Relaxed structures: Sc2PbS4

A uniaxial stress strained Sc2PbS4 along [001]. Positive strain is tensile. The atoms and the rest of the lattice relaxed, so that the only stress is the imposed one.

Sc2PbS4 (Pnma), relaxed in PBE (Quantum ESPRESSO):
{"group": "Pnma", "cell": {"a": 11.779, "b": 3.778, "c": 13.755}, "sites": [["Pb", "4c", 0.2416, 0.75, 0.6719], ["S", "4c", 0.0331, 0.25, 0.2843], ["S", "4c", 0.0873, 0.75, 0.0724], ["S", "4c", 0.121, 0.25, 0.5292], ["S", "4c", 0.2024, 0.25, 0.8428], ["Sc", "4c", 0.0564, 0.75, 0.8889], ["Sc", "4c", 0.0827, 0.75, 0.404]]}

Sc2PbS4 (Pnma), +1% uniaxial strain along [001], relaxed in PBE (Quantum ESPRESSO):
{"group": "Pnma", "cell": {"a": 11.729, "b": 3.769, "c": 13.893}, "sites": [["Pb", "4c", 0.239, 0.75, 0.6719], ["S", "4c", 0.0317, 0.25, 0.2843], ["S", "4c", 0.0877, 0.75, 0.072], ["S", "4c", 0.1214, 0.25, 0.5281], ["S", "4c", 0.2026, 0.25, 0.8422], ["Sc", "4c", 0.0561, 0.75, 0.8894], ["Sc", "4c", 0.0821, 0.75, 0.4035]]}

Sc2PbS4 (Pnma), +2% uniaxial strain along [001], relaxed in PBE (Quantum ESPRESSO):
{"group": "Pnma", "cell": {"a": 11.682, "b": 3.76, "c": 14.031}, "sites": [["Pb", "4c", 0.2356, 0.75, 0.6719], ["S", "4c", 0.03, 0.25, 0.2845], ["S", "4c", 0.088, 0.75, 0.0716], ["S", "4c", 0.1218, 0.25, 0.5271], ["S", "4c", 0.2028, 0.25, 0.8417], ["Sc", "4c", 0.0559, 0.75, 0.8901], ["Sc", "4c", 0.0816, 0.75, 0.4031]]}

Sc2PbS4 (Pnma), +3% uniaxial strain along [001], relaxed in PBE (Quantum ESPRESSO):
{"group": "Pnma", "cell": {"a": 11.641, "b": 3.752, "c": 14.168}, "sites": [["Pb", "4c", 0.2314, 0.75, 0.6717], ["S", "4c", 0.0281, 0.25, 0.2849], ["S", "4c", 0.0882, 0.75, 0.0713], ["S", "4c", 0.1221, 0.25, 0.5262], ["S", "4c", 0.203, 0.25, 0.8412], ["Sc", "4c", 0.0555, 0.75, 0.891], ["Sc", "4c", 0.0811, 0.75, 0.4026]]}

Sc2PbS4 (Pnma), +3% uniaxial strain along [001], other dimensions held, relaxed in PBE (Quantum ESPRESSO):
{"group": "Pnma", "cell": {"a": 11.779, "b": 3.778, "c": 14.168}, "sites": [["Pb", "4c", 0.2365, 0.75, 0.6726], ["S", "4c", 0.0309, 0.25, 0.2846], ["S", "4c", 0.0871, 0.75, 0.071], ["S", "4c", 0.1208, 0.25, 0.527], ["S", "4c", 0.2024, 0.25, 0.8415], ["Sc", "4c", 0.0553, 0.75, 0.8897], ["Sc", "4c", 0.0814, 0.75, 0.4032]]}
